Crystal record: Rh3Ni2CuAl6 (C2/m)

The starting structure is that of RhAl (Pm-3m), with 1/6 of the Rh replaced by Cu and 1/3 of the Rh replaced by Ni in one ordered arrangement.

How was it computed?
The geometry is from r2SCAN (our DFT code, 500 eV cutoff) under symmetry constraints. Single-point runs followed with the hybrid HSE06 (our DFT code). Values from PBEsol (our DFT code) and the machine-learned potential MACE-MPA-0 follow a separate relaxation.

Computing times, on virtual CPUs of a shared AMD EPYC server
Method | k-points | One run
r2SCAN (our DFT code) | 6×6×5 | 62 s on 1 CPU
r2SCAN (VASP) | 6×6×5 | not given
PBEsol (our DFT code) | 6×6×5 | 50 s on 1 CPU
HLE17 (VASP) | 6×6×5 | not given
r2SCAN+rVV10 (our DFT code) | 6×6×5 | 50 s on 1 CPU
HSE06 (our DFT code) | 6×6×5 | 78 s on 4 CPUs
MACE-MPA-0 | n/a | under 1 s on 1 CPU
One run is the wall time to compute the 12-atom cell from scratch, at fixed geometry with those k-points, plus any analysis of its bands, orbitals and charges, which differs between methods.

The properties listed below are for a state with no moment on Ni. HSE06 tends to make a metal's bands too wide and its moments too large, so a GGA is often nearer to measurement. The density of states is a broadened average over interpolated bands, and can be 20% or more from the value at the Fermi level itself.

What does the calculation predict?
Formation energy (eV/atom): r2SCAN gives −0.816, PBEsol gives −0.776, MACE-MPA-0 gives −0.797
Volume per atom (Å³): r2SCAN gives 12.78, PBEsol gives 12.73, MACE-MPA-0 gives 13.02
Bulk modulus (GPa): PBEsol gives 184, MACE-MPA-0 gives 180
Density of states within 0.4 eV of E_F (states/eV per atom): r2SCAN gives 0.43, HSE06 gives 0.33, PBEsol gives 0.45
Shear modulus (GPa): PBEsol gives 65, MACE-MPA-0 gives 73
Debye temperature from elasticity (K): PBEsol gives 433, MACE-MPA-0 gives 460
Highest phonon at Γ (cm⁻¹): PBEsol gives 370, MACE-MPA-0 gives 338

It has no band gap in r2SCAN. It has none in HSE06 either.

What is known of its stability?
At 0 K, PBEsol finds no imaginary vibration at the zone centre.

Where are the atoms?
Monoclinic, C2/m (No. 12), with a = 8.324 Å, b = 5.917 Å, c = 6.616 Å, β = 109.7°
Al 8j (0.083, 0.254, 0.338), 4e (1/4, 1/4, 0)
Ni 4i (0.331, 0, 0.328)
Cu 2a (0, 0, 0)
Rh 4i (0.167, 0, 0.666), 2b (0, 1/2, 0)